Relaxed structures: Cu2HgZrSe2Te2

Biaxial strain was applied to Cu2HgZrSe2Te2 in the (100) plane. Positive strain is tensile. Indices refer to the conventional cell of the ordered crystal (Fmm2). The atoms and the rest of the lattice relaxed, so that the only stress is the imposed one.

Cu2HgZrSe2Te2 (Fmm2), relaxed in LDA (VASP):
{"group": "Fmm2", "cell": {"a": 8.219, "b": 8.444, "c": 11.861}, "sites": [["Cu", "8b", 0.25, 0.25, 0.0018], ["Hg", "4a", 0, 0, 0.2428], ["Se", "8c", 0, 0.2476, 0.1011], ["Te", "8d", 0.2324, 0, 0.8831], ["Zr", "4a", 0, 0, 0.717]]}

Cu2HgZrSe2Te2 (Fmm2), relaxed in r2SCAN+D3(BJ) (our DFT code):
{"group": "Fmm2", "cell": {"a": 8.389, "b": 8.545, "c": 11.949}, "sites": [["Cu", "8b", 0.25, 0.25, 0.0018], ["Hg", "4a", 0, 0, 0.2435], ["Se", "8c", 0, 0.2498, 0.1017], ["Te", "8d", 0.2336, 0, 0.8815], ["Zr", "4a", 0, 0, 0.7181]]}

Cu2HgZrSe2Te2 (Fmm2), relaxed in MS0 (VASP):
{"group": "Fmm2", "cell": {"a": 8.361, "b": 8.542, "c": 12.008}, "sites": [["Cu", "8b", 0.25, 0.25, 0.4997], ["Hg", "4a", 0, 0, 0.2459], ["Se", "8c", 0, 0.2485, 0.1017], ["Te", "8d", 0.2343, 0, 0.8825], ["Zr", "4a", 0, 0, 0.718]]}

Cu2HgZrSe2Te2 (Fmm2), relaxed in HSE06 (our DFT code):
{"group": "Fmm2", "cell": {"a": 8.517, "b": 8.626, "c": 12.043}, "sites": [["Cu", "8b", 0.25, 0.25, 0.0014], ["Hg", "4a", 0, 0, 0.2437], ["Se", "8c", 0, 0.248, 0.6043], ["Te", "8d", 0.2338, 0, 0.8786], ["Zr", "4a", 0, 0, 0.7193]]}

Cu2HgZrSe2Te2 (Fmm2), -1% biaxial strain in the (100) plane, relaxed in r2SCAN (our DFT code):
{"group": "Fmm2", "cell": {"a": 8.512, "b": 8.544, "c": 11.893}, "sites": [["Cu", "8b", 0.25, 0.25, 0.4967], ["Hg", "4a", 0, 0, 0.7549], ["Se", "8d", 0.2499, 0, 0.3996], ["Te", "8c", 0, 0.234, 0.1197], ["Zr", "4a", 0, 0, 0.2812]]}

Cu2HgZrSe2Te2 (Fmm2), -1% biaxial strain in the (100) plane, relaxed in PBEsol (our DFT code):
{"group": "Fmm2", "cell": {"a": 8.405, "b": 8.434, "c": 11.8}, "sites": [["Cu", "8b", 0.25, 0.25, 0.4965], ["Hg", "4a", 0, 0, 0.7544], ["Se", "8c", 0, 0.2467, 0.9002], ["Te", "8d", 0.2319, 0, 0.1185], ["Zr", "4a", 0, 0, 0.2837]]}

Cu2HgZrSe2Te2 (Fmm2), -1% biaxial strain in the (100) plane, relaxed in LDA (VASP):
{"group": "Fmm2", "cell": {"a": 8.318, "b": 8.36, "c": 11.742}, "sites": [["Cu", "8b", 0.25, 0.25, 0.0035], ["Hg", "4a", 0, 0, 0.2449], ["Se", "8c", 0, 0.2463, 0.0995], ["Te", "8d", 0.2323, 0, 0.8821], ["Zr", "4a", 0, 0, 0.7166]]}

Cu2HgZrSe2Te2 (Fmm2), -1% biaxial strain in the (100) plane, relaxed in r2SCAN+D3(BJ) (our DFT code):
{"group": "Fmm2", "cell": {"a": 8.459, "b": 8.485, "c": 11.83}, "sites": [["Cu", "8b", 0.25, 0.25, 0.4965], ["Hg", "4a", 0, 0, 0.7545], ["Se", "8d", 0.2486, 0, 0.8999], ["Te", "8c", 0, 0.2336, 0.1194], ["Zr", "4a", 0, 0, 0.2821]]}

Cu2HgZrSe2Te2 (Fmm2), -1% biaxial strain in the (100) plane, relaxed in MS0 (VASP):
{"group": "Fmm2", "cell": {"a": 8.452, "b": 8.464, "c": 11.891}, "sites": [["Cu", "8b", 0.25, 0.25, 0.0014], ["Hg", "4a", 0, 0, 0.247], ["Se", "8c", 0, 0.2475, 0.1003], ["Te", "8d", 0.2348, 0, 0.8816], ["Zr", "4a", 0, 0, 0.718]]}

Cu2HgZrSe2Te2 (Fmm2), -1% biaxial strain in the (100) plane, relaxed in HSE06 (our DFT code):
{"group": "Fmm2", "cell": {"a": 8.54, "b": 8.608, "c": 11.921}, "sites": [["Cu", "8b", 0.25, 0.25, 0.4971], ["Hg", "4a", 0, 0, 0.7546], ["Se", "8d", 0.2489, 0, 0.3973], ["Te", "8c", 0, 0.2342, 0.1222], ["Zr", "4a", 0, 0, 0.2806]]}

Cu2HgZrSe2Te2 (Fmm2), +1% biaxial strain in the (100) plane, relaxed in r2SCAN (our DFT code):
{"group": "Fmm2", "cell": {"a": 8.361, "b": 8.684, "c": 12.134}, "sites": [["Cu", "8b", 0.25, 0.25, 0.0004], ["Hg", "4a", 0, 0, 0.2415], ["Se", "8c", 0, 0.2476, 0.6033], ["Te", "8d", 0.2338, 0, 0.8819], ["Zr", "4a", 0, 0, 0.719]]}

Cu2HgZrSe2Te2 (Fmm2), +1% biaxial strain in the (100) plane, relaxed in PBEsol (our DFT code):
{"group": "Fmm2", "cell": {"a": 8.216, "b": 8.604, "c": 12.038}, "sites": [["Cu", "8b", 0.25, 0.25, 0.0004], ["Hg", "4a", 0, 0, 0.2415], ["Se", "8c", 0, 0.2495, 0.1029], ["Te", "8d", 0.2322, 0, 0.8833], ["Zr", "4a", 0, 0, 0.7171]]}

Cu2HgZrSe2Te2 (Fmm2), +1% biaxial strain in the (100) plane, relaxed in LDA (VASP):
{"group": "Fmm2", "cell": {"a": 8.124, "b": 8.529, "c": 11.979}, "sites": [["Cu", "8b", 0.25, 0.25, 0.0002], ["Hg", "4a", 0, 0, 0.2407], ["Se", "8c", 0, 0.249, 0.1026], ["Te", "8d", 0.2327, 0, 0.884], ["Zr", "4a", 0, 0, 0.7174]]}

Cu2HgZrSe2Te2 (Fmm2), +1% biaxial strain in the (100) plane, relaxed in r2SCAN+D3(BJ) (our DFT code):
{"group": "Fmm2", "cell": {"a": 8.296, "b": 8.63, "c": 12.069}, "sites": [["Cu", "8b", 0.25, 0.25, 0.4997], ["Hg", "4a", 0, 0, 0.7585], ["Se", "8c", 0, 0.2489, 0.3968], ["Te", "8d", 0.2337, 0, 0.1176], ["Zr", "4a", 0, 0, 0.2816]]}

Cu2HgZrSe2Te2 (Fmm2), +1% biaxial strain in the (100) plane, relaxed in MS0 (VASP):
{"group": "Fmm2", "cell": {"a": 8.265, "b": 8.635, "c": 12.131}, "sites": [["Cu", "8b", 0.25, 0.25, 0.4982], ["Hg", "4a", 0, 0, 0.2445], ["Se", "8c", 0, 0.2497, 0.1032], ["Te", "8d", 0.2339, 0, 0.8833], ["Zr", "4a", 0, 0, 0.7179]]}

Cu2HgZrSe2Te2 (Fmm2), +1% biaxial strain in the (100) plane, relaxed in HSE06 (our DFT code):
{"group": "Fmm2", "cell": {"a": 8.429, "b": 8.713, "c": 12.162}, "sites": [["Cu", "8b", 0.25, 0.25, 0.0001], ["Hg", "4a", 0, 0, 0.2424], ["Se", "8c", 0, 0.247, 0.6058], ["Te", "8d", 0.2335, 0, 0.8792], ["Zr", "4a", 0, 0, 0.7191]]}

Cu2HgZrSe2Te2 (Fmm2), +2% biaxial strain in the (100) plane, relaxed in r2SCAN (our DFT code):
{"group": "Fmm2", "cell": {"a": 8.276, "b": 8.77, "c": 12.254}, "sites": [["Cu", "8b", 0.25, 0.25, 0.4992], ["Hg", "4a", 0, 0, 0.2399], ["Se", "8c", 0, 0.2463, 0.6046], ["Te", "8d", 0.2338, 0, 0.8825], ["Zr", "4a", 0, 0, 0.7191]]}

Cu2HgZrSe2Te2 (Fmm2), +2% biaxial strain in the (100) plane, relaxed in PBEsol (our DFT code):
{"group": "Fmm2", "cell": {"a": 8.126, "b": 8.689, "c": 12.158}, "sites": [["Cu", "8b", 0.25, 0.25, 0.499], ["Hg", "4a", 0, 0, 0.2396], ["Se", "8c", 0, 0.2491, 0.6043], ["Te", "8d", 0.2324, 0, 0.884], ["Zr", "4a", 0, 0, 0.7175]]}

Cu2HgZrSe2Te2 (Fmm2), +2% biaxial strain in the (100) plane, relaxed in LDA (VASP):
{"group": "Fmm2", "cell": {"a": 8.031, "b": 8.614, "c": 12.097}, "sites": [["Cu", "8b", 0.25, 0.25, 0.4988], ["Hg", "4a", 0, 0, 0.2387], ["Se", "8c", 0, 0.2497, 0.604], ["Te", "8d", 0.2331, 0, 0.8848], ["Zr", "4a", 0, 0, 0.7179]]}

Cu2HgZrSe2Te2 (Fmm2), +2% biaxial strain in the (100) plane, relaxed in r2SCAN+D3(BJ) (our DFT code):
{"group": "Fmm2", "cell": {"a": 8.207, "b": 8.715, "c": 12.188}, "sites": [["Cu", "8b", 0.25, 0.25, 0.4989], ["Hg", "4a", 0, 0, 0.2396], ["Se", "8c", 0, 0.2476, 0.6046], ["Te", "8d", 0.2339, 0, 0.8831], ["Zr", "4a", 0, 0, 0.7188]]}

Cu2HgZrSe2Te2 (Fmm2), +2% biaxial strain in the (100) plane, relaxed in MS0 (VASP):
{"group": "Fmm2", "cell": {"a": 8.185, "b": 8.721, "c": 12.252}, "sites": [["Cu", "8b", 0.25, 0.25, 0.0027], ["Hg", "4a", 0, 0, 0.757], ["Se", "8c", 0, 0.249, 0.3957], ["Te", "8d", 0.2338, 0, 0.1162], ["Zr", "4a", 0, 0, 0.2821]]}

Cu2HgZrSe2Te2 (Fmm2), +2% biaxial strain in the (100) plane, relaxed in HSE06 (our DFT code):
{"group": "Fmm2", "cell": {"a": 8.347, "b": 8.799, "c": 12.282}, "sites": [["Cu", "8b", 0.25, 0.25, 0.0011], ["Hg", "4a", 0, 0, 0.759], ["Se", "8c", 0, 0.2459, 0.3928], ["Te", "8d", 0.2333, 0, 0.1203], ["Zr", "4a", 0, 0, 0.2809]]}

Cu2HgZrSe2Te2 (Fmm2), +2% biaxial strain in the (100) plane, other dimensions held, relaxed in r2SCAN (our DFT code):
{"group": "Fmm2", "cell": {"a": 8.451, "b": 8.77, "c": 12.254}, "sites": [["Cu", "8b", 0.25, 0.25, 0.0003], ["Hg", "4a", 0, 0, 0.2419], ["Se", "8c", 0, 0.2455, 0.6036], ["Te", "8d", 0.2336, 0, 0.8812], ["Zr", "4a", 0, 0, 0.7196]]}

Cu2HgZrSe2Te2 (Fmm2), +2% biaxial strain in the (100) plane, other dimensions held, relaxed in PBEsol (our DFT code):
{"group": "Fmm2", "cell": {"a": 8.31, "b": 8.689, "c": 12.158}, "sites": [["Cu", "8b", 0.25, 0.25, 0.0004], ["Hg", "4a", 0, 0, 0.2414], ["Se", "8c", 0, 0.2482, 0.603], ["Te", "8d", 0.2324, 0, 0.8827], ["Zr", "4a", 0, 0, 0.7181]]}

Cu2HgZrSe2Te2 (Fmm2), +2% biaxial strain in the (100) plane, other dimensions held, relaxed in LDA (VASP):
{"group": "Fmm2", "cell": {"a": 8.219, "b": 8.614, "c": 12.097}, "sites": [["Cu", "8b", 0.25, 0.25, 0.0003], ["Hg", "4a", 0, 0, 0.2403], ["Se", "8c", 0, 0.2489, 0.6027], ["Te", "8d", 0.233, 0, 0.8834], ["Zr", "4a", 0, 0, 0.7185]]}

Cu2HgZrSe2Te2 (Fmm2), +2% biaxial strain in the (100) plane, other dimensions held, relaxed in r2SCAN+D3(BJ) (our DFT code):
{"group": "Fmm2", "cell": {"a": 8.388, "b": 8.715, "c": 12.188}, "sites": [["Cu", "8b", 0.25, 0.25, 0.0003], ["Hg", "4a", 0, 0, 0.2416], ["Se", "8c", 0, 0.2468, 0.6035], ["Te", "8d", 0.2338, 0, 0.8817], ["Zr", "4a", 0, 0, 0.7192]]}

Cu2HgZrSe2Te2 (Fmm2), +2% biaxial strain in the (100) plane, other dimensions held, relaxed in MS0 (VASP):
{"group": "Fmm2", "cell": {"a": 8.348, "b": 8.721, "c": 12.252}, "sites": [["Cu", "8b", 0.25, 0.25, 0.0019], ["Hg", "4a", 0, 0, 0.755], ["Se", "8c", 0, 0.2481, 0.3966], ["Te", "8d", 0.2339, 0, 0.1174], ["Zr", "4a", 0, 0, 0.2816]]}

Cu2HgZrSe2Te2 (Fmm2), +2% biaxial strain in the (100) plane, other dimensions held, relaxed in HSE06 (our DFT code):
{"group": "Fmm2", "cell": {"a": 8.518, "b": 8.799, "c": 12.282}, "sites": [["Cu", "8b", 0.25, 0.25, 0], ["Hg", "4a", 0, 0, 0.7571], ["Se", "8c", 0, 0.245, 0.3936], ["Te", "8d", 0.2334, 0, 0.1218], ["Zr", "4a", 0, 0, 0.2804]]}
